Relaxed structures from a DFT study of Au on C's site in C (Fd-3m)

They can include metastable forms and reference structures, such as a clean host or a free molecule. Learned potentials proposed many of the starting structures, and made any amorphous part.

A periodic cell (AuC127, charge +3), relaxed in HSE06:
128
Lattice="7.1195 -7.1195 0 7.1195 0 7.1195 0 -7.1195 7.1195" pbc="T T T"
C 4.867 -3.969 1.355
C 3.146 -2.248 1.355
C 1.538 -0.633 1.528
C 6.475 -5.566 1.551
C 3.993 -4.886 2.234
C 2.23 -3.123 2.234
C 7.58 -8.488 2.266
C 5.751 -6.663 2.269
C 6.686 -7.556 3.138
C 8.458 -5.785 3.137
C 3.118 -3.999 3.121
C 1.349 -2.249 3.147
C 4.897 -2.22 3.116
C 3.147 -0.457 3.147
C 4.867 -5.766 3.151
C 6.657 -3.969 3.151
C 7.568 -10.23 4.009
C 5.787 -8.453 4.011
C 9.349 -8.455 4.02
C 4.006 -6.675 4.01
C 7.569 -6.669 4.021
C 2.23 -4.886 3.997
C 5.782 -4.888 4.023
C 4.009 -3.11 4.01
C 6.681 -9.339 4.899
C 4.902 -7.56 4.9
C 8.46 -7.561 4.906
C 3.146 -5.766 4.871
C 6.679 -5.78 4.906
C 10.237 -5.782 4.901
C 1.348 -3.973 4.87
C 4.897 -4.003 4.899
C 8.459 -4.004 4.901
C 6.657 -2.252 4.867
C 3.116 -2.222 4.897
C 4.867 -0.457 4.866
C 7.579 -11.972 5.751
C 5.787 -10.227 5.786
C 9.349 -10.219 5.784
C 4.012 -8.453 5.785
C 11.112 -8.455 5.783
C 7.567 -8.449 5.79
C 2.265 -6.667 5.756
C 5.789 -6.672 5.79
C 9.345 -6.67 5.791
C 4.019 -4.889 5.785
C 7.569 -4.894 5.791
C 5.782 -3.126 5.784
C 1.538 -5.59 6.489
C 6.476 -0.654 6.466
C 6.686 -11.1 6.682
C 4.902 -9.338 6.678
C 8.46 -9.333 6.678
C 3.14 -7.557 6.681
C 6.68 -7.561 6.678
C 10.231 -7.562 6.677
C 4.906 -5.78 6.678
C 8.458 -5.782 6.681
C 12.001 -5.786 6.683
C 3.147 -3.973 6.661
C 6.678 -4.01 6.677
C 10.238 -4.003 6.679
C 4.867 -2.253 6.661
C 8.457 -2.24 6.683
Au 7.536 -13.791 7.566
C 5.752 -11.97 7.573
C 9.385 -11.976 7.566
C 4.007 -10.229 7.563
C 7.569 -10.218 7.569
C 11.126 -10.231 7.574
C 2.265 -8.483 7.569
C 12.87 -8.491 7.563
C 5.789 -8.449 7.567
C 9.345 -8.448 7.569
C 4.02 -6.67 7.569
C 7.566 -6.672 7.567
C 11.115 -6.671 7.567
C 5.79 -4.893 7.57
C 9.346 -4.892 7.568
C 7.567 -3.125 7.567
C 8.458 -11.101 8.455
C 6.679 -9.333 8.458
C 10.237 -9.338 8.457
C 4.907 -7.561 8.458
C 8.458 -7.557 8.457
C 12 -7.555 8.454
C 3.138 -5.784 8.456
C 6.682 -5.782 8.457
C 10.233 -5.78 8.459
C 4.902 -4.003 8.457
C 8.46 -4.007 8.459
C 6.686 -2.24 8.454
C 12.907 -10.234 9.349
C 11.124 -8.452 9.35
C 7.569 -8.448 9.345
C 5.79 -6.669 9.345
C 9.346 -6.671 9.346
C 7.567 -4.892 9.347
C 9.385 -13.795 9.382
C 7.57 -11.972 9.385
C 11.132 -12.008 9.351
C 5.782 -10.215 9.351
C 9.35 -10.225 9.35
C 4.019 -8.453 9.35
C 10.239 -11.12 10.238
C 8.459 -9.337 10.236
C 12.02 -9.341 10.237
C 6.678 -7.562 10.229
C 10.238 -7.559 10.236
C 4.902 -5.782 10.236
C 8.46 -5.78 10.231
C 6.682 -4.002 10.237
C 11.126 -13.786 11.127
C 9.35 -12.009 11.133
C 12.907 -12.009 11.124
C 7.577 -10.23 11.128
C 11.128 -10.23 11.128
C 5.781 -8.454 11.112
C 9.35 -8.451 11.124
C 7.567 -6.672 11.114
C 12.02 -11.121 12.018
C 10.239 -9.341 12.018
C 8.457 -7.555 11.999
C 6.686 -5.785 11.999
C 12.87 -13.798 12.867
C 11.124 -12.009 12.906
C 9.35 -10.235 12.906
C 7.57 -8.488 12.871

A periodic cell (AuC127, charge +2, net moment 1 μB), relaxed in HSE06:
128
Lattice="7.1195 -7.1195 0 7.1195 0 7.1195 0 -7.1195 7.1195" pbc="T T T"
C 4.875 -3.975 1.347
C 3.148 -2.254 1.352
C 6.497 -5.601 1.519
C 1.519 -0.678 1.578
C 4 -4.889 2.231
C 2.23 -3.127 2.236
C 7.577 -8.513 2.292
C 5.758 -6.665 2.264
C 6.682 -7.565 3.141
C 4.875 -5.773 3.144
C 8.457 -5.788 3.139
C 3.12 -4.003 3.117
C 6.665 -3.975 3.145
C 4.9 -2.22 3.118
C 1.34 -2.261 3.159
C 3.149 -0.453 3.153
C 7.566 -10.23 4.008
C 5.782 -8.453 4.015
C 9.349 -8.457 4.025
C 4.009 -6.673 4.005
C 7.565 -6.673 4.022
C 2.23 -4.884 3.992
C 5.784 -4.889 4.02
C 4.009 -3.111 4.008
C 6.678 -9.338 4.901
C 4.897 -7.559 4.902
C 8.459 -7.562 4.908
C 3.148 -5.769 4.864
C 6.677 -5.782 4.906
C 10.237 -5.782 4.902
C 1.34 -3.961 4.858
C 4.9 -4.001 4.899
C 8.458 -4.004 4.902
C 3.12 -2.219 4.9
C 6.665 -2.247 4.871
C 4.875 -0.448 4.872
C 7.578 -11.948 5.725
C 2.262 -6.651 5.738
C 5.782 -10.224 5.786
C 9.349 -10.215 5.781
C 11.119 -8.452 5.786
C 4.004 -8.45 5.789
C 7.565 -8.448 5.791
C 5.786 -6.671 5.791
C 9.346 -6.67 5.792
C 4.019 -4.886 5.783
C 7.566 -4.893 5.791
C 5.785 -3.122 5.786
C 1.519 -5.544 6.439
C 6.497 -0.62 6.498
C 6.683 -11.1 6.674
C 4.897 -9.337 6.679
C 8.459 -9.332 6.677
C 3.124 -7.554 6.684
C 6.677 -7.559 6.68
C 10.234 -7.56 6.678
C 4.901 -5.78 6.678
C 8.457 -5.782 6.68
C 12.006 -5.785 6.682
C 3.148 -3.968 6.665
C 6.677 -4.008 6.679
C 10.237 -4.004 6.68
C 4.875 -2.246 6.669
C 8.456 -2.24 6.686
Au 7.638 -13.79 7.568
C 5.759 -11.977 7.572
C 9.38 -11.963 7.55
C 4.009 -10.234 7.565
C 7.565 -10.218 7.565
C 11.128 -10.227 7.571
C 2.26 -8.498 7.586
C 12.878 -8.484 7.564
C 5.786 -8.448 7.567
C 9.345 -8.447 7.568
C 4.01 -6.671 7.568
C 7.566 -6.671 7.568
C 11.12 -6.671 7.568
C 5.786 -4.893 7.569
C 9.345 -4.894 7.568
C 7.565 -3.124 7.571
C 8.456 -11.101 8.451
C 6.677 -9.333 8.457
C 10.237 -9.337 8.457
C 4.901 -7.561 8.458
C 8.457 -7.559 8.456
C 12.006 -7.556 8.455
C 3.124 -5.787 8.452
C 6.677 -5.782 8.456
C 10.234 -5.781 8.458
C 4.897 -4.005 8.457
C 8.459 -4.009 8.459
C 6.683 -2.242 8.463
C 11.123 -12.011 9.348
C 9.347 -10.226 9.348
C 12.902 -10.237 9.35
C 11.125 -8.451 9.348
C 7.567 -8.448 9.345
C 5.786 -6.67 9.345
C 9.346 -6.671 9.345
C 7.565 -4.894 9.345
C 9.382 -13.81 9.398
C 7.568 -11.978 9.381
C 5.785 -10.219 9.35
C 4.019 -8.455 9.354
C 10.235 -11.121 10.237
C 8.458 -9.337 10.234
C 12.017 -9.341 10.238
C 6.677 -7.56 10.23
C 10.237 -7.559 10.234
C 4.897 -5.782 10.234
C 8.459 -5.779 10.229
C 6.678 -4.003 10.235
C 11.129 -13.788 11.131
C 9.347 -12.01 11.133
C 12.902 -12.008 11.121
C 7.575 -10.23 11.128
C 11.124 -10.23 11.128
C 5.784 -8.452 11.116
C 9.347 -8.45 11.123
C 7.565 -6.668 11.114
C 12.017 -11.12 12.017
C 10.235 -9.34 12.018
C 8.457 -7.553 11.997
C 6.682 -5.777 11.996
C 12.877 -13.796 12.872
C 11.125 -12.01 12.907
C 9.347 -10.235 12.908
C 7.567 -8.483 12.875

A periodic cell (AuC127, charge +1, net moment 2 μB), relaxed in HSE06:
128
Lattice="7.1195 -7.1195 0 7.1195 0 7.1195 0 -7.1195 7.1195" pbc="T T T"
C 4.865 -3.978 1.335
C 3.149 -2.257 1.338
C 6.462 -5.619 1.503
C 1.55 -0.666 1.558
C 3.991 -4.892 2.227
C 2.227 -3.126 2.229
C 7.584 -8.503 2.274
C 5.735 -6.665 2.263
C 6.678 -7.565 3.126
C 4.864 -5.784 3.141
C 8.454 -5.794 3.125
C 3.114 -4.005 3.112
C 6.663 -3.984 3.135
C 1.334 -2.257 3.147
C 4.897 -2.224 3.114
C 3.15 -0.448 3.148
C 7.566 -10.234 4.004
C 5.782 -8.456 4.007
C 9.347 -8.459 4.017
C 4.005 -6.675 4
C 7.562 -6.677 4.011
C 2.227 -4.889 3.991
C 5.778 -4.894 4.013
C 4.004 -3.114 4.004
C 6.676 -9.344 4.894
C 4.897 -7.564 4.894
C 8.454 -7.566 4.899
C 3.15 -5.781 4.86
C 6.674 -5.785 4.898
C 10.23 -5.785 4.894
C 1.334 -3.972 4.86
C 4.897 -4.004 4.894
C 8.453 -4.006 4.896
C 3.114 -2.223 4.895
C 6.663 -2.244 4.873
C 4.866 -0.445 4.867
C 7.584 -11.965 5.733
C 2.276 -6.654 5.734
C 5.782 -10.232 5.782
C 9.346 -10.222 5.778
C 4.007 -8.454 5.783
C 7.561 -8.453 5.785
C 11.111 -8.456 5.781
C 5.785 -6.675 5.785
C 9.339 -6.674 5.785
C 4.018 -4.89 5.779
C 7.562 -4.895 5.785
C 5.779 -3.122 5.784
C 1.549 -5.565 6.447
C 6.468 -0.607 6.507
C 6.678 -11.114 6.672
C 4.897 -9.344 6.673
C 8.454 -9.34 6.672
C 3.131 -7.562 6.675
C 6.675 -7.564 6.674
C 10.226 -7.564 6.673
C 4.902 -5.783 6.673
C 8.452 -5.785 6.674
C 11.991 -5.784 6.674
C 3.149 -3.972 6.669
C 6.675 -4.007 6.674
C 10.23 -4.004 6.674
C 4.866 -2.249 6.672
C 8.454 -2.233 6.683
C 9.393 -11.968 7.544
Au 7.611 -13.791 7.567
C 5.736 -11.977 7.572
C 4.005 -10.237 7.562
C 7.562 -10.228 7.561
C 11.124 -10.23 7.565
C 2.274 -8.5 7.583
C 5.785 -8.454 7.563
C 9.339 -8.453 7.564
C 12.858 -8.489 7.556
C 4.014 -6.674 7.563
C 7.562 -6.674 7.564
C 11.109 -6.674 7.564
C 5.785 -4.895 7.564
C 9.338 -4.895 7.563
C 7.562 -3.12 7.566
C 8.453 -11.115 8.443
C 6.674 -9.341 8.453
C 10.23 -9.344 8.453
C 4.902 -7.565 8.454
C 8.452 -7.564 8.453
C 11.991 -7.563 8.454
C 3.131 -5.787 8.451
C 6.675 -5.784 8.453
C 10.226 -5.784 8.454
C 4.897 -4.005 8.454
C 8.454 -4.008 8.455
C 6.679 -2.235 8.455
C 11.126 -12.013 9.344
C 5.778 -10.225 9.343
C 9.34 -10.234 9.343
C 12.902 -10.236 9.344
C 4.018 -8.458 9.348
C 7.562 -8.453 9.342
C 11.114 -8.456 9.345
C 5.785 -6.673 9.342
C 9.339 -6.674 9.342
C 7.561 -4.895 9.342
C 9.395 -13.814 9.392
C 7.553 -11.993 9.366
C 10.232 -11.125 10.232
C 8.453 -9.343 10.231
C 12.013 -9.344 10.233
C 6.675 -7.563 10.229
C 10.23 -7.563 10.233
C 4.897 -5.784 10.233
C 8.454 -5.782 10.228
C 6.676 -4.004 10.232
C 11.125 -13.792 11.127
C 9.34 -12.014 11.124
C 12.901 -12.012 11.12
C 7.565 -10.234 11.123
C 11.12 -10.234 11.123
C 5.778 -8.454 11.114
C 9.34 -8.454 11.122
C 7.562 -6.672 11.116
C 12.013 -11.124 12.013
C 10.232 -9.343 12.014
C 8.454 -7.554 12.002
C 6.678 -5.783 12
C 12.856 -13.801 12.865
C 11.114 -12.011 12.901
C 9.34 -10.234 12.903
C 7.555 -8.474 12.881

A periodic cell (AuC127, net moment 3 μB), relaxed in HSE06:
128
Lattice="7.1195 -7.1195 0 7.1195 0 7.1195 0 -7.1195 7.1195" pbc="T T T"
C 4.864 -3.973 1.331
C 3.143 -2.251 1.332
C 6.469 -5.579 1.537
C 1.535 -0.645 1.536
C 3.992 -4.889 2.228
C 2.225 -3.122 2.228
C 7.584 -8.496 2.267
C 5.739 -6.654 2.267
C 6.677 -7.56 3.123
C 4.864 -5.786 3.143
C 8.452 -5.785 3.123
C 3.112 -4.004 3.112
C 6.675 -3.974 3.142
C 1.331 -2.253 3.143
C 4.895 -2.221 3.111
C 3.143 -0.442 3.142
C 7.566 -10.232 4.003
C 5.783 -8.452 4.005
C 9.345 -8.457 4.013
C 4.002 -6.67 4.003
C 7.562 -6.673 4.01
C 2.225 -4.889 3.994
C 5.778 -4.89 4.013
C 4.003 -3.113 4.003
C 6.675 -9.342 4.893
C 4.895 -7.562 4.893
C 8.454 -7.564 4.897
C 3.143 -5.784 4.865
C 6.673 -5.782 4.897
C 10.233 -5.784 4.894
C 1.331 -3.973 4.863
C 4.895 -4.005 4.895
C 8.453 -4.004 4.894
C 6.674 -2.252 4.864
C 3.112 -2.222 4.894
C 4.864 -0.441 4.863
C 7.584 -11.968 5.739
C 2.265 -6.652 5.74
C 5.783 -10.23 5.783
C 9.345 -10.223 5.779
C 4.005 -8.453 5.783
C 7.562 -8.451 5.784
C 11.111 -8.457 5.779
C 5.784 -6.673 5.784
C 9.341 -6.673 5.785
C 4.012 -4.89 5.78
C 7.562 -4.894 5.785
C 5.778 -3.123 5.78
C 1.535 -5.581 6.471
C 6.468 -0.647 6.469
C 6.677 -11.113 6.675
C 4.895 -9.342 6.673
C 8.454 -9.339 6.672
C 3.124 -7.561 6.675
C 6.674 -7.562 6.673
C 10.23 -7.564 6.672
C 4.898 -5.782 6.673
C 8.453 -5.783 6.673
C 12.003 -5.785 6.675
C 3.143 -3.975 6.674
C 6.673 -4.007 6.672
C 10.233 -4.004 6.674
C 4.864 -2.253 6.675
C 8.452 -2.233 6.675
C 9.385 -11.97 7.543
C 12.858 -8.496 7.545
Au 7.559 -13.792 7.563
C 5.739 -11.969 7.581
C 4.002 -10.232 7.565
C 7.562 -10.226 7.563
C 11.121 -10.233 7.561
C 2.266 -8.495 7.583
C 5.784 -8.452 7.562
C 9.34 -8.451 7.563
C 4.009 -6.673 7.563
C 7.562 -6.673 7.563
C 11.115 -6.673 7.563
C 5.784 -4.894 7.563
C 9.34 -4.894 7.563
C 7.562 -3.12 7.563
C 8.452 -11.112 8.45
C 6.673 -9.339 8.454
C 10.233 -9.342 8.452
C 4.898 -7.563 8.453
C 8.453 -7.562 8.452
C 12.003 -7.561 8.451
C 3.124 -5.785 8.451
C 6.674 -5.783 8.453
C 10.23 -5.782 8.454
C 4.895 -4.004 8.453
C 8.454 -4.007 8.454
C 6.677 -2.232 8.451
C 11.124 -12.013 9.343
C 5.778 -10.223 9.346
C 9.341 -10.229 9.342
C 12.903 -10.235 9.342
C 4.012 -8.456 9.346
C 7.562 -8.451 9.341
C 11.119 -8.452 9.342
C 5.783 -6.672 9.342
C 9.34 -6.673 9.341
C 7.562 -4.894 9.341
C 9.385 -13.813 9.386
C 7.545 -11.969 9.386
C 10.232 -11.123 10.232
C 8.453 -9.342 10.232
C 12.014 -9.342 10.232
C 6.673 -7.563 10.229
C 10.233 -7.561 10.232
C 4.895 -5.783 10.232
C 8.454 -5.782 10.229
C 6.675 -4.003 10.232
C 11.121 -13.795 11.122
C 9.341 -12.013 11.126
C 12.903 -12.013 11.12
C 7.562 -10.233 11.123
C 11.121 -10.232 11.123
C 5.778 -8.456 11.112
C 9.341 -8.452 11.119
C 7.562 -6.673 11.116
C 12.014 -11.123 12.013
C 10.232 -9.342 12.013
C 8.452 -7.56 12.002
C 6.677 -5.785 12.003
C 12.858 -13.811 12.859
C 11.119 -12.013 12.903
C 9.341 -10.236 12.904
C 7.544 -8.495 12.859

A periodic cell (AuC127, charge -1, net moment 2 μB), relaxed in HSE06:
128
Lattice="7.1195 -7.1195 0 7.1195 0 7.1195 0 -7.1195 7.1195" pbc="T T T"
C 4.873 -3.981 1.328
C 3.144 -2.258 1.332
C 6.489 -5.608 1.514
C 1.515 -0.689 1.583
C 3.998 -4.893 2.225
C 2.226 -3.128 2.231
C 7.585 -8.518 2.29
C 5.751 -6.656 2.26
C 6.677 -7.57 3.127
C 4.873 -5.791 3.138
C 8.453 -5.79 3.126
C 3.115 -4.008 3.11
C 6.679 -3.979 3.139
C 4.897 -2.223 3.112
C 3.145 -0.442 3.149
C 1.325 -2.266 3.156
C 7.567 -10.234 4.004
C 5.781 -8.453 4.01
C 9.345 -8.461 4.018
C 4.006 -6.67 3.999
C 7.561 -6.677 4.011
C 2.226 -4.887 3.989
C 5.781 -4.892 4.012
C 4.004 -3.114 4.004
C 6.673 -9.343 4.895
C 4.891 -7.564 4.896
C 8.454 -7.565 4.9
C 3.145 -5.786 4.859
C 6.673 -5.785 4.898
C 10.235 -5.785 4.896
C 1.325 -3.963 4.852
C 4.897 -4.006 4.895
C 8.455 -4.006 4.896
C 3.115 -2.22 4.898
C 6.678 -2.249 4.868
C 4.872 -0.437 4.87
C 7.585 -11.949 5.718
C 2.257 -6.637 5.73
C 5.781 -10.229 5.785
C 9.345 -10.22 5.777
C 7.561 -8.452 5.786
C 11.118 -8.455 5.782
C 3.997 -8.45 5.788
C 5.781 -6.674 5.786
C 9.342 -6.674 5.786
C 4.011 -4.889 5.778
C 7.562 -4.896 5.786
C 5.781 -3.122 5.782
C 1.515 -5.54 6.425
C 6.489 -0.62 6.494
C 6.677 -11.112 6.668
C 4.891 -9.341 6.674
C 8.454 -9.338 6.672
C 3.11 -7.558 6.679
C 6.672 -7.563 6.674
C 10.233 -7.563 6.674
C 4.894 -5.784 6.674
C 8.454 -5.785 6.674
C 12.012 -5.787 6.676
C 3.144 -3.971 6.675
C 6.673 -4.008 6.675
C 10.235 -4.006 6.675
C 4.873 -2.248 6.68
C 8.453 -2.235 6.68
C 9.376 -11.963 7.526
C 12.871 -8.488 7.546
Au 7.66 -13.793 7.563
C 5.752 -11.979 7.581
C 4.006 -10.238 7.567
C 7.561 -10.227 7.561
C 11.125 -10.229 7.56
C 2.256 -8.505 7.601
C 5.781 -8.452 7.564
C 9.342 -8.452 7.563
C 3.999 -6.674 7.564
C 7.561 -6.674 7.564
C 11.121 -6.674 7.564
C 5.781 -4.896 7.563
C 9.342 -4.896 7.564
C 7.561 -3.121 7.566
C 8.453 -11.113 8.447
C 3.11 -5.79 8.448
C 6.673 -9.34 8.452
C 10.235 -9.342 8.452
C 4.894 -7.564 8.454
C 8.454 -7.563 8.453
C 12.012 -7.561 8.451
C 6.672 -5.785 8.453
C 10.233 -5.785 8.453
C 4.891 -4.007 8.453
C 8.454 -4.01 8.455
C 6.677 -2.236 8.459
C 11.117 -12.018 9.339
C 5.781 -10.226 9.345
C 9.341 -10.231 9.34
C 12.9 -10.239 9.342
C 4.011 -8.459 9.349
C 7.562 -8.452 9.341
C 11.123 -8.452 9.341
C 5.781 -6.674 9.341
C 9.342 -6.674 9.341
C 7.561 -4.896 9.341
C 9.377 -13.831 9.397
C 7.545 -11.979 9.38
C 10.23 -11.125 10.232
C 8.455 -9.342 10.231
C 12.014 -9.344 10.233
C 6.673 -7.563 10.229
C 10.235 -7.563 10.231
C 4.891 -5.784 10.231
C 8.454 -5.783 10.227
C 6.673 -4.005 10.232
C 11.125 -13.798 11.128
C 9.341 -12.017 11.127
C 12.9 -12.014 11.117
C 7.564 -10.234 11.123
C 11.12 -10.234 11.123
C 5.781 -8.456 11.115
C 9.341 -8.451 11.12
C 7.561 -6.671 11.116
C 12.013 -11.124 12.013
C 10.23 -9.342 12.015
C 8.453 -7.558 12.001
C 6.677 -5.778 12
C 12.87 -13.811 12.867
C 11.123 -12.016 12.905
C 9.341 -10.237 12.906
C 7.545 -8.489 12.867

A periodic cell (AuC127, charge -2, net moment 1 μB), relaxed in HSE06:
128
Lattice="7.1195 -7.1195 0 7.1195 0 7.1195 0 -7.1195 7.1195" pbc="T T T"
C 4.864 -3.977 1.323
C 3.147 -2.255 1.325
C 6.452 -5.612 1.51
C 1.554 -0.67 1.565
C 3.991 -4.891 2.226
C 2.225 -3.122 2.227
C 7.596 -8.494 2.267
C 5.734 -6.651 2.26
C 6.676 -7.563 3.116
C 4.863 -5.794 3.141
C 8.453 -5.791 3.115
C 3.11 -4.006 3.11
C 6.677 -3.983 3.134
C 1.324 -2.255 3.146
C 4.897 -2.222 3.111
C 3.148 -0.435 3.147
C 7.572 -10.232 4.003
C 5.785 -8.451 4.004
C 9.345 -8.456 4.013
C 4.004 -6.669 3.999
C 7.561 -6.675 4.004
C 2.225 -4.889 3.993
C 5.777 -4.893 4.01
C 4.001 -3.113 4.003
C 6.675 -9.344 4.893
C 4.895 -7.564 4.892
C 8.453 -7.563 4.896
C 3.148 -5.791 4.859
C 6.673 -5.783 4.894
C 10.231 -5.783 4.892
C 1.324 -3.971 4.86
C 4.897 -4.004 4.895
C 8.452 -4.002 4.893
C 3.11 -2.22 4.896
C 6.677 -2.243 4.873
C 4.863 -0.433 4.866
C 7.596 -11.971 5.74
C 2.271 -6.637 5.737
C 5.785 -10.233 5.785
C 9.344 -10.223 5.779
C 7.561 -8.453 5.784
C 11.111 -8.455 5.78
C 4.005 -8.45 5.786
C 5.783 -6.673 5.783
C 9.338 -6.673 5.783
C 4.014 -4.889 5.778
C 7.56 -4.893 5.784
C 5.777 -3.119 5.783
C 1.554 -5.557 6.44
C 6.453 -0.614 6.497
C 6.677 -11.123 6.673
C 4.895 -9.344 6.672
C 8.452 -9.341 6.672
C 3.122 -7.561 6.674
C 6.673 -7.564 6.673
C 10.227 -7.563 6.673
C 4.898 -5.782 6.672
C 8.452 -5.782 6.673
C 11.999 -5.783 6.673
C 3.147 -3.971 6.681
C 6.673 -4.003 6.674
C 10.23 -4.001 6.673
C 4.864 -2.249 6.683
C 8.452 -2.223 6.681
C 9.389 -11.97 7.526
C 12.855 -8.486 7.54
Au 7.619 -13.792 7.564
C 5.736 -11.979 7.586
C 4.004 -10.237 7.566
C 7.561 -10.234 7.561
C 11.123 -10.228 7.559
C 2.27 -8.496 7.6
C 5.783 -8.453 7.563
C 9.338 -8.453 7.563
C 4.006 -6.673 7.563
C 7.561 -6.673 7.563
C 11.113 -6.673 7.563
C 5.783 -4.893 7.563
C 9.338 -4.893 7.563
C 7.561 -3.112 7.564
C 8.452 -11.123 8.444
C 6.673 -9.342 8.452
C 10.231 -9.344 8.453
C 4.897 -7.563 8.453
C 8.452 -7.563 8.453
C 11.999 -7.563 8.453
C 3.122 -5.784 8.451
C 6.673 -5.782 8.453
C 10.227 -5.783 8.453
C 4.895 -4.001 8.454
C 8.452 -4.005 8.454
C 6.677 -2.223 8.453
C 11.125 -12.015 9.34
C 5.777 -10.227 9.343
C 9.336 -10.235 9.339
C 12.905 -10.232 9.341
C 4.013 -8.457 9.347
C 7.56 -8.453 9.342
C 11.115 -8.452 9.342
C 5.783 -6.673 9.342
C 9.338 -6.673 9.342
C 7.561 -4.893 9.342
C 9.39 -13.828 9.388
C 7.534 -11.99 9.367
C 10.231 -11.125 10.231
C 8.452 -9.343 10.232
C 12.013 -9.342 10.232
C 6.673 -7.562 10.231
C 10.231 -7.563 10.234
C 4.895 -5.782 10.234
C 8.452 -5.782 10.23
C 6.676 -4.002 10.233
C 11.123 -13.796 11.127
C 9.336 -12.016 11.121
C 12.905 -12.013 11.121
C 7.558 -10.232 11.123
C 11.12 -10.232 11.123
C 5.777 -8.453 11.116
C 9.336 -8.45 11.124
C 7.561 -6.671 11.122
C 12.013 -11.123 12.013
C 10.231 -9.34 12.015
C 8.453 -7.555 12.01
C 6.677 -5.782 12.01
C 12.854 -13.814 12.866
C 11.115 -12.013 12.903
C 9.336 -10.23 12.906
C 7.535 -8.474 12.879

A periodic cell (AuC127, charge -3), relaxed in HSE06:
128
Lattice="7.1195 -7.1195 0 7.1195 0 7.1195 0 -7.1195 7.1195" pbc="T T T"
C 4.865 -3.974 1.322
C 3.143 -2.253 1.322
C 6.458 -5.575 1.545
C 1.548 -0.663 1.555
C 3.994 -4.892 2.227
C 2.225 -3.122 2.227
C 7.596 -8.488 2.258
C 5.747 -6.641 2.259
C 6.678 -7.56 3.113
C 4.864 -5.796 3.144
C 8.453 -5.785 3.117
C 3.11 -4.008 3.111
C 6.686 -3.975 3.143
C 1.323 -2.254 3.144
C 4.897 -2.221 3.111
C 3.143 -0.432 3.143
C 7.574 -10.234 4.004
C 5.788 -8.45 4.004
C 9.344 -8.457 4.012
C 4.002 -6.668 4.002
C 7.563 -6.673 4.003
C 2.225 -4.891 3.996
C 5.779 -4.892 4.012
C 4.002 -3.114 4.004
C 6.677 -9.344 4.893
C 4.895 -7.564 4.893
C 8.454 -7.563 4.896
C 3.144 -5.796 4.865
C 6.674 -5.784 4.895
C 10.236 -5.785 4.894
C 1.323 -3.974 4.864
C 4.897 -4.008 4.897
C 8.457 -4.004 4.893
C 6.686 -2.254 4.865
C 3.11 -2.221 4.897
C 4.864 -0.433 4.864
C 7.596 -11.979 5.749
C 2.259 -6.64 5.746
C 5.788 -10.233 5.787
C 9.344 -10.226 5.781
C 7.564 -8.453 5.785
C 11.113 -8.456 5.781
C 4.005 -8.45 5.788
C 5.784 -6.673 5.784
C 9.342 -6.674 5.784
C 4.01 -4.892 5.781
C 7.563 -4.895 5.784
C 5.779 -3.122 5.781
C 1.549 -5.565 6.453
C 6.458 -0.653 6.463
C 6.678 -11.124 6.677
C 4.895 -9.344 6.673
C 8.454 -9.342 6.674
C 3.117 -7.562 6.675
C 6.674 -7.564 6.673
C 10.232 -7.564 6.674
C 4.896 -5.784 6.674
C 8.455 -5.783 6.673
C 12.013 -5.786 6.676
C 3.143 -3.975 6.686
C 6.675 -4.006 6.673
C 10.236 -4.005 6.674
C 4.865 -2.254 6.685
C 8.454 -2.228 6.674
C 9.38 -11.975 7.529
C 12.865 -8.489 7.53
Au 7.583 -13.793 7.563
C 5.746 -11.978 7.597
C 4.002 -10.235 7.568
C 7.563 -10.234 7.564
C 11.122 -10.232 7.559
C 2.26 -8.492 7.598
C 5.784 -8.453 7.564
C 9.342 -8.453 7.563
C 4.003 -6.674 7.564
C 7.563 -6.674 7.564
C 11.123 -6.674 7.564
C 5.784 -4.895 7.563
C 9.342 -4.895 7.564
C 7.563 -3.114 7.563
C 6.678 -2.224 8.45
C 8.454 -11.12 8.453
C 6.675 -9.342 8.454
C 10.236 -9.344 8.453
C 4.896 -7.564 8.453
C 8.455 -7.565 8.454
C 12.013 -7.562 8.451
C 3.117 -5.786 8.452
C 6.674 -5.784 8.454
C 10.232 -5.785 8.453
C 4.895 -4.004 8.454
C 8.454 -4.006 8.453
C 11.124 -12.018 9.339
C 5.779 -10.225 9.346
C 9.34 -10.233 9.339
C 12.908 -10.234 9.34
C 4.01 -8.456 9.346
C 7.563 -8.453 9.343
C 11.123 -8.45 9.339
C 5.784 -6.675 9.343
C 9.342 -6.674 9.343
C 7.563 -4.895 9.343
C 9.378 -13.828 9.381
C 7.527 -11.975 9.382
C 10.235 -11.125 10.232
C 8.457 -9.344 10.234
C 12.017 -9.342 10.232
C 6.675 -7.564 10.232
C 10.236 -7.563 10.233
C 4.895 -5.784 10.234
C 8.454 -5.785 10.231
C 6.677 -4.004 10.234
C 11.122 -13.799 11.125
C 9.34 -12.018 11.124
C 12.908 -12.017 11.123
C 7.564 -10.234 11.123
C 11.124 -10.234 11.123
C 5.779 -8.456 11.115
C 9.34 -8.449 11.123
C 7.563 -6.675 11.124
C 12.017 -11.125 12.015
C 10.235 -9.343 12.014
C 8.454 -7.563 12.01
C 6.678 -5.788 12.014
C 12.866 -13.827 12.868
C 11.123 -12.018 12.907
C 9.34 -10.234 12.907
C 7.527 -8.492 12.864
